Relaxed structures from a DFT study of O on P's site in AlP (F-43m); O relaxed off the site

They can include metastable forms, forms that only their symmetry keeps from distorting, and reference structures, such as a clean host or a free molecule. Many lattices were held, and may come from another functional.

A supercell with the defect (32 Al, 1 O and 31 P atoms, charge -1), relaxed in r2SCAN:
64
Lattice="0 10.945 0 -10.945 0 0 0 0 10.945" pbc="T T T"
Al -5.537 0.053 0.008
Al -2.697 2.734 0.011
Al -8.435 2.926 0.225
Al -10.832 10.9 0.267
P -4.1 1.363 1.37
P -1.272 4.023 1.365
P -6.782 4.182 1.367
P -9.578 6.818 1.368
P -4.084 6.843 1.382
P -1.405 9.521 1.407
P -6.905 9.601 1.368
O -9.887 0.663 1.677
Al -10.404 2.51 2.194
Al -8.477 10.9 2.621
Al -5.503 2.725 2.712
Al -2.695 5.393 2.707
Al -5.483 8.236 2.734
Al -2.7 0.028 2.767
Al -8.184 5.472 2.76
Al -0.024 8.15 2.759
P -6.963 1.323 3.988
P -1.216 1.429 3.951
P -9.575 4.023 4.007
P -4.1 4.061 4.092
P -1.387 6.782 4.122
P -6.826 6.863 4.126
P -9.617 9.521 4.139
P -4.108 9.596 4.11
Al -5.52 0.022 5.438
Al -0.032 0.028 5.434
Al -8.222 2.734 5.432
Al -2.66 2.686 5.395
Al -10.917 5.393 5.43
Al -5.451 5.457 5.457
Al -8.202 8.221 5.496
Al -2.737 8.208 5.471
P -9.58 1.363 6.835
P -4.1 1.374 6.834
P -6.832 4.085 6.815
P -1.357 4.061 6.835
P -9.592 6.843 6.819
P -4.105 6.841 6.84
P -1.375 9.596 6.843
P -6.86 9.621 6.869
Al -10.923 2.725 8.238
Al -5.513 2.724 8.248
Al -8.192 5.49 8.16
Al -2.723 5.457 8.185
Al -5.465 8.239 8.2
Al 0 8.236 8.217
Al -2.703 0.022 8.255
Al -8.218 0.053 8.272
P -9.577 4.182 9.516
P -4.08 4.085 9.567
P -6.818 6.84 9.552
P -1.391 6.863 9.561
P -9.578 9.601 9.639
P -4.135 9.621 9.595
P -1.253 1.323 9.698
P -6.971 1.475 9.706
Al -5.425 5.49 10.926
Al -0.026 5.472 10.918
Al -8.201 8.179 10.936
Al -2.762 8.221 10.937

A supercell with the defect (108 Al, 1 O and 107 P atoms, charge -1), relaxed in r2SCAN:
216
Lattice="0 16.4175 0 -16.4175 0 0 0 0 16.4175" pbc="T T T"
Al -11.024 0.049 0.007
Al -5.462 0.009 0.012
Al -8.218 2.737 0.003
Al -2.684 2.738 0.02
Al -5.456 5.458 0
Al -13.681 8.203 -0.001
Al -10.941 10.943 0.001
Al -0.004 10.934 0.003
Al -5.484 10.954 -0.001
Al -13.681 13.656 -0.001
Al -8.232 13.707 0.004
Al -2.752 13.66 0.004
Al -13.917 2.928 0.235
Al -16.305 16.37 0.278
P -9.598 1.373 1.366
P -4.079 1.36 1.372
P -1.255 4.023 1.365
P -6.837 4.096 1.368
P -12.258 4.193 1.36
P -15.043 6.831 1.361
P -4.074 6.807 1.372
P -9.55 6.866 1.369
P -12.31 9.575 1.368
P -6.832 9.58 1.375
P -1.373 9.567 1.37
P -15.058 12.297 1.376
P -9.598 12.333 1.373
P -4.117 12.301 1.377
P -1.408 14.982 1.406
P -12.39 15.078 1.371
P -6.844 15.057 1.37
O -15.366 0.658 1.684
Al -15.87 2.505 2.189
Al -13.96 16.37 2.623
Al -8.221 0.01 2.729
Al -10.995 2.74 2.713
Al -5.455 2.726 2.727
Al -2.662 5.398 2.702
Al -8.216 5.458 2.732
Al -16.41 8.191 2.728
Al -10.935 8.215 2.739
Al -5.462 8.18 2.729
Al -13.685 10.934 2.74
Al -2.75 10.923 2.74
Al -8.211 10.959 2.735
Al -10.99 13.709 2.733
Al -5.469 13.694 2.739
Al -2.688 0.019 2.77
Al -13.658 5.476 2.754
Al -0.032 13.63 2.768
P -1.196 1.426 3.932
P -12.453 1.33 3.971
P -15.046 4.023 3.99
P -6.841 1.367 4.098
P -9.598 4.087 4.096
P -4.071 4.082 4.086
P -6.836 6.818 4.102
P -1.354 6.814 4.09
P -12.302 6.863 4.117
P -15.052 9.567 4.109
P -9.566 9.583 4.109
P -4.112 9.554 4.11
P -12.317 12.306 4.107
P -6.842 12.324 4.108
P -1.396 12.272 4.132
P -15.088 14.982 4.143
P -9.598 15.059 4.093
P -4.097 15.058 4.106
Al -11.027 0.015 5.395
Al -0.034 0.019 5.423
Al -13.701 2.738 5.42
Al -2.628 2.689 5.363
Al -16.384 5.398 5.397
Al -5.464 0.005 5.471
Al -8.22 2.73 5.461
Al -5.449 5.445 5.455
Al -10.948 5.468 5.469
Al -13.679 8.209 5.483
Al -8.2 8.199 5.467
Al -2.726 8.179 5.461
Al -10.941 10.947 5.475
Al -5.474 10.942 5.47
Al -0.004 10.923 5.485
Al -13.686 13.66 5.487
Al -8.22 13.697 5.469
Al -2.744 13.682 5.48
P -15.053 1.36 6.815
P -9.62 1.356 6.798
P -4.057 1.378 6.793
P -12.321 4.086 6.818
P -6.834 4.089 6.828
P -1.35 4.082 6.807
P -15.054 6.807 6.81
P -9.571 6.834 6.838
P -4.1 6.822 6.835
P -6.84 9.573 6.841
P -1.374 9.554 6.848
P -9.579 12.324 6.845
P -4.112 12.311 6.848
P -12.324 15.056 6.83
P -6.846 15.06 6.841
P -1.371 15.058 6.833
P -12.312 9.585 6.851
P -15.059 12.301 6.853
Al -13.694 0.009 8.198
Al -8.23 0.011 8.196
Al -2.735 0.005 8.2
Al -16.409 2.725 8.191
Al -10.955 2.73 8.195
Al -5.448 2.723 8.184
Al -2.719 5.445 8.185
Al -13.682 5.458 8.192
Al -8.199 5.461 8.2
Al -16.411 8.18 8.198
Al -10.94 8.206 8.206
Al -5.465 8.2 8.201
Al -8.208 10.949 8.207
Al -2.735 10.942 8.21
Al -13.681 10.954 8.22
Al -10.95 13.701 8.208
Al -5.477 13.69 8.212
Al -0.004 13.694 8.205
P -12.321 1.369 9.577
P -6.838 1.37 9.573
P -1.363 1.367 9.577
P -15.049 4.096 9.573
P -9.574 4.093 9.565
P -4.092 4.089 9.57
P -12.312 6.832 9.565
P -6.836 6.835 9.572
P -1.366 6.818 9.572
P -15.056 9.58 9.568
P -9.576 9.582 9.576
P -4.105 9.573 9.576
P -12.318 12.337 9.587
P -6.845 12.32 9.58
P -1.372 12.324 9.578
P -15.051 15.057 9.58
P -9.588 15.068 9.587
P -4.105 15.06 9.582
Al -10.938 5.465 10.937
Al -5.464 5.461 10.935
Al -13.678 8.217 10.923
Al -8.203 8.21 10.939
Al -2.731 8.199 10.936
Al -5.471 10.949 10.944
Al -10.943 10.961 10.941
Al 0.001 10.959 10.947
Al -8.211 13.697 10.947
Al -16.411 0.01 10.957
Al -10.961 0.014 10.968
Al -5.46 0.011 10.965
Al -13.685 2.737 10.954
Al -8.222 2.729 10.957
Al -2.725 2.73 10.956
Al -16.414 5.458 10.952
Al -13.686 13.707 10.968
Al -2.733 13.697 10.956
P -15.048 1.373 12.333
P -12.31 4.11 12.311
P -6.83 4.093 12.31
P -1.36 4.087 12.334
P -9.569 6.84 12.305
P -4.102 6.834 12.307
P -15.051 6.866 12.286
P -12.31 9.584 12.299
P -6.84 9.582 12.312
P -1.373 9.583 12.302
P -15.055 12.333 12.334
P -9.581 12.331 12.317
P -4.109 12.324 12.315
P -6.852 15.068 12.324
P -1.357 15.059 12.333
P -9.618 1.39 12.353
P -4.062 1.356 12.355
P -12.336 15.083 12.356
Al -13.668 5.513 13.647
Al -8.232 0.014 13.697
Al -16.394 2.74 13.73
Al -5.459 2.73 13.691
Al -8.202 5.465 13.674
Al -2.733 5.468 13.684
Al -10.934 8.223 13.67
Al -5.47 8.206 13.676
Al -0.003 8.215 13.671
Al -13.683 10.943 13.676
Al -2.739 10.947 13.677
Al -8.206 10.961 13.679
Al -16.415 13.709 13.725
Al -10.954 13.699 13.69
Al -5.472 13.701 13.685
Al -13.689 0.049 13.76
Al -2.659 0.015 13.762
Al -11.023 2.738 13.759
P -9.575 4.11 15.046
P -15.042 4.193 14.994
P -6.829 6.832 15.048
P -12.298 6.864 15.034
P -1.382 6.863 15.038
P -15.049 9.575 15.046
P -9.563 9.584 15.046
P -4.115 9.585 15.048
P -12.309 12.301 15.045
P -6.841 1.369 15.057
P -4.082 4.086 15.057
P -6.851 12.337 15.054
P -1.372 12.306 15.053
P -15.053 15.078 15.126
P -9.62 15.083 15.072
P -4.094 15.056 15.06
P -1.235 1.33 15.189
P -12.461 1.476 15.197
Al -10.912 5.513 16.404
Al -0.018 5.476 16.394
Al -8.187 8.217 16.414
Al -2.748 8.209 16.415

A supercell with the defect (32 Al, 1 O and 31 P atoms, charge -1), relaxed in HSE06 with r2SCAN's correction to the forces for the k-mesh:
64
Lattice="0 10.9393 0 -10.9393 0 0 0 0 10.9393" pbc="T T T"
Al -5.535 0.055 0.007
Al -2.695 2.732 0.012
Al -8.438 2.925 0.232
Al -10.825 10.893 0.267
P -4.098 1.362 1.369
P -1.27 4.019 1.367
P -6.778 4.18 1.365
P -9.573 6.814 1.367
P -4.082 6.839 1.382
P -1.404 9.516 1.407
P -6.9 9.595 1.367
O -9.878 0.66 1.672
Al -10.396 2.513 2.19
Al -8.473 10.893 2.619
Al -5.501 2.723 2.711
Al -2.694 5.39 2.707
Al -5.48 8.232 2.733
Al -2.697 0.029 2.767
Al -8.18 5.468 2.759
Al -0.024 8.145 2.757
P -1.211 1.433 3.944
P -6.961 1.322 3.985
P -9.573 4.019 4.003
P -4.098 4.058 4.09
P -1.387 6.778 4.121
P -6.823 6.859 4.124
P -9.613 9.516 4.138
P -4.106 9.592 4.108
Al -5.518 0.023 5.435
Al -0.034 0.029 5.43
Al -8.218 2.732 5.428
Al -2.658 2.683 5.391
Al -10.913 5.39 5.428
Al -5.447 5.454 5.454
Al -8.198 8.217 5.494
Al -2.735 8.205 5.469
P -9.575 1.362 6.831
P -4.098 1.374 6.831
P -6.829 4.082 6.81
P -1.357 4.058 6.832
P -9.588 6.839 6.815
P -4.103 6.837 6.837
P -1.375 9.592 6.84
P -6.857 9.617 6.866
Al -10.917 2.723 8.234
Al -5.512 2.721 8.245
Al -8.187 5.488 8.154
Al -2.721 5.454 8.181
Al -5.462 8.236 8.195
Al 0 8.232 8.213
Al -2.702 0.023 8.251
Al -8.213 0.055 8.268
P -9.571 4.18 9.511
P -6.813 6.836 9.546
P -4.077 4.082 9.562
P -1.391 6.859 9.556
P -9.573 9.595 9.633
P -4.133 9.617 9.59
P -1.252 1.322 9.694
P -6.971 1.478 9.704
Al -5.421 5.488 10.92
Al -0.026 5.468 10.913
Al -8.196 8.173 10.929
Al -2.761 8.217 10.931

A supercell with the defect (32 Al, 1 O and 31 P atoms, charge -1), relaxed in PBEsol with r2SCAN's correction to the forces for the k-mesh:
64
Lattice="0 10.9427 0 -10.9427 0 0 0 0 10.9427" pbc="T T T"
Al -5.537 0.055 0.005
Al -2.695 2.734 0.013
Al -8.444 2.903 0.235
Al -10.826 10.902 0.259
P -4.098 1.362 1.369
P -1.268 4.016 1.378
P -6.786 4.172 1.363
P -9.576 6.813 1.368
P -4.085 6.841 1.384
P -1.404 9.521 1.405
P -6.901 9.6 1.367
O -9.879 0.676 1.671
Al -10.424 2.502 2.215
Al -8.468 10.902 2.618
Al -5.503 2.722 2.712
Al -2.697 5.392 2.706
Al -5.481 8.237 2.733
Al -2.694 0.032 2.766
Al -8.184 5.465 2.761
Al -0.023 8.149 2.757
P -1.201 1.448 3.935
P -6.964 1.321 3.985
P -9.586 4.016 4.002
P -4.101 4.059 4.091
P -1.388 6.78 4.122
P -6.826 6.861 4.125
P -9.614 9.521 4.138
P -4.105 9.599 4.108
Al -5.519 0.026 5.435
Al -0.032 0.032 5.428
Al -8.222 2.734 5.429
Al -2.656 2.686 5.39
Al -10.915 5.392 5.431
Al -5.449 5.456 5.456
Al -8.2 8.22 5.498
Al -2.735 8.209 5.469
P -9.578 1.361 6.832
P -4.096 1.376 6.83
P -6.83 4.082 6.812
P -1.357 4.059 6.835
P -9.593 6.841 6.819
P -4.104 6.84 6.838
P -1.374 9.599 6.839
P -6.857 9.622 6.869
Al -10.921 2.722 8.237
Al -5.513 2.719 8.247
Al -8.189 5.486 8.158
Al -2.722 5.456 8.183
Al -5.463 8.239 8.197
Al 0.001 8.237 8.215
Al -2.701 0.026 8.253
Al -8.214 0.055 8.271
P -9.571 4.172 9.52
P -6.815 6.836 9.549
P -4.078 4.082 9.564
P -1.391 6.861 9.56
P -9.576 9.6 9.635
P -4.135 9.622 9.591
P -1.251 1.321 9.698
P -6.976 1.483 9.71
Al -5.424 5.486 10.923
Al -0.027 5.465 10.918
Al -8.199 8.175 10.933
Al -2.764 8.22 10.934
